Relaxed structures: LiAgF2

In LiAgF2, a fraction x of the Ag atoms was replaced by K. Every composition used one cell of 8 atoms with 2 of these sites, and the atoms and the lattice relaxed.

Li2KAgF4 (I-4), relaxed in LDA (SIESTA) (doubtful: it relaxed to a cell whose proportions differ from the given one's by over 8%):
{"group": "I-4", "cell": {"a": 5.475, "c": 6.53}, "sites": [["Ag", "2d", 0, 0.5, 0.75], ["F", "8g", 0.1671, 0.7729, 0.151], ["K", "2b", 0, 0, 0.5], ["Li", "2a", 0, 0, 0], ["Li", "2c", 0, 0.5, 0.25]]}

LiKF2 (I-42d), relaxed in PBE (VASP):
{"group": "I-42d", "cell": {"a": 5.736, "c": 7.213}, "sites": [["F", "8d", 0.1475, 0.75, 0.125], ["K", "4b", 0, 0, 0.5], ["Li", "4a", 0, 0, 0]]}
